Crystal record: RuRhCoAl3 (P3m1)

RuRhCoAl3 was built from RuIrCoAl3 (P3m1; itself made from RuAl by substitution) by replacing Ir by Rh.

Structure relaxed by PBEsol in the program VASP. Relaxed separately: the machine-learned potential MACE-MPA-0.

Computing times, on virtual CPUs of a shared server
Method | k-points | One run
PBEsol (VASP) | 11×11×8 | 2 min on 1 CPU
r2SCAN (VASP) | 11×11×8 | 3.8 min on 2 CPUs
MACE-MPA-0 | n/a | under 1 s on 1 CPU
One run is the wall time to compute the 6-atom cell from scratch, at fixed geometry with those k-points, plus any analysis of its bands, orbitals and charges, which differs between methods.

The properties listed below are for a state with no moment on Co. The plasma energy is the unscreened one, from the bands' slopes on the Fermi surface, which was sampled on a fine grid of its own, and not on the k-mesh. It is not the plasmon's energy, which is shifted by transitions between bands. Among metals that have been measured, Drude fits to optical data mostly come within 10% of such values for simple and noble metals. They are up to about 40% lower for transition metals and their compounds, and lower still for strongly correlated ones. The mean over directions is a root mean square. The product ρλ of resistivity and mean free path follows from the Fermi surface alone, which was sampled on a fine grid of its own, and not on the k-mesh. It assumes one mean free path λ for all electrons, and gives neither ρ nor λ by itself. The smaller it is, the less resistivity a thin film's or wire's surfaces add. As a guide to real films it is rough: among metals that have been measured, fits to resistivity against thickness match it for some, and are larger for most, at times tenfold. The mean over directions is a harmonic one.

The crystal is trigonal, P3m1 (No. 156), with a = 4.139 Å, c = 5.075 Å. Its sites are Al 1a (0, 0, 0.003), 1b (1/3, 2/3, 0.660), 1c (2/3, 1/3, 0.338); Co 1a (0, 0, 0.502); Ru 1b (1/3, 2/3, 0.169); Rh 1c (2/3, 1/3, 0.829).

At 0 K, MACE-MPA-0 finds no imaginary vibration in a supercell of 48 atoms.

Property | PBEsol | MACE-MPA-0
Formation energy (eV/atom) | −0.808 | −0.791
Volume per atom (Å³) | 12.55 | 12.97
Drude plasma energy (mean over directions), in eV | 5.05 | n/a
Resistivity times mean free path, ρλ (mean over directions), in 10⁻¹⁶ Ω m² | 14.2 | n/a

It has no band gap in PBEsol, and the states at the Fermi level are mainly Co d and Ru d.